Relaxed structures: PbS

In PbS, a fraction x of the Pb atoms was replaced by Cd. Every composition used one cell of 8 atoms with 4 of these sites, and the atoms and the lattice relaxed.

PbS (Fm-3m), relaxed in BLYP (Quantum ESPRESSO):
{"group": "Fm-3m", "cell": {"a": 6.123}, "sites": [["Pb", "4a", 0, 0, 0], ["S", "4b", 0, 0, 0.5]]}

PbS (Fm-3m), relaxed in HSEsol (our DFT code):
{"group": "Fm-3m", "cell": {"a": 5.9}, "sites": [["Pb", "4a", 0, 0, 0], ["S", "4b", 0, 0, 0.5]]}

CdPb3S4 (Pm-3m), unstable to distortion according to a learned potential, relaxed in BLYP (Quantum ESPRESSO):
{"group": "Pm-3m", "cell": {"a": 6.018}, "sites": [["Cd", "1a", 0, 0, 0], ["Pb", "3c", 0, 0.5, 0.5], ["S", "1b", 0.5, 0.5, 0.5], ["S", "3d", 0, 0, 0.5]]}

CdPb3S4 (Pm-3m), unstable to distortion according to a learned potential, relaxed in HSE06 (our DFT code):
{"group": "Pm-3m", "cell": {"a": 5.857}, "sites": [["Cd", "1a", 0, 0, 0], ["Pb", "3c", 0, 0.5, 0.5], ["S", "1b", 0.5, 0.5, 0.5], ["S", "3d", 0, 0, 0.5]]}

CdPb3S4 (Pm-3m), unstable to distortion according to a learned potential, relaxed in LDA (CP2K):
{"group": "Pm-3m", "cell": {"a": 5.712}, "sites": [["Cd", "1a", 0, 0, 0], ["Pb", "3c", 0, 0.5, 0.5], ["S", "1b", 0.5, 0.5, 0.5], ["S", "3d", 0, 0, 0.5]]}

CdPbS2 (P4/mmm), relaxed in BLYP (Quantum ESPRESSO):
{"group": "P4/mmm", "cell": {"a": 4.171, "c": 5.891}, "sites": [["Cd", "1a", 0, 0, 0], ["Pb", "1d", 0.5, 0.5, 0.5], ["S", "1b", 0, 0, 0.5], ["S", "1c", 0.5, 0.5, 0]]}

CdPbS2 (P4/mmm), relaxed in HSE06 (our DFT code):
{"group": "P4/mmm", "cell": {"a": 4.054, "c": 5.726}, "sites": [["Cd", "1a", 0, 0, 0], ["Pb", "1d", 0.5, 0.5, 0.5], ["S", "1b", 0, 0, 0.5], ["S", "1c", 0.5, 0.5, 0]]}

CdPbS2 (P4/mmm), relaxed in HSEsol (our DFT code):
{"group": "P4/mmm", "cell": {"a": 4.005, "c": 5.656}, "sites": [["Cd", "1a", 0, 0, 0], ["Pb", "1d", 0.5, 0.5, 0.5], ["S", "1b", 0, 0, 0.5], ["S", "1c", 0.5, 0.5, 0]]}

Cd3PbS4 (Pm-3m), unstable to distortion according to a learned potential, relaxed in BLYP (Quantum ESPRESSO):
{"group": "Pm-3m", "cell": {"a": 5.757}, "sites": [["Cd", "3d", 0, 0, 0.5], ["Pb", "1b", 0.5, 0.5, 0.5], ["S", "1a", 0, 0, 0], ["S", "3c", 0, 0.5, 0.5]]}

CdS (Fm-3m), relaxed in BLYP (Quantum ESPRESSO):
{"group": "Fm-3m", "cell": {"a": 5.612}, "sites": [["Cd", "4a", 0, 0, 0], ["S", "4b", 0, 0, 0.5]]}

CdS (Fm-3m), relaxed in r2SCAN+SOC (our DFT code):
{"group": "Fm-3m", "cell": {"a": 5.452}, "sites": [["Cd", "4a", 0, 0, 0], ["S", "4b", 0, 0, 0.5]]}

CdS (Fm-3m), relaxed in HSEsol (our DFT code):
{"group": "Fm-3m", "cell": {"a": 5.39}, "sites": [["Cd", "4a", 0, 0, 0], ["S", "4b", 0, 0, 0.5]]}
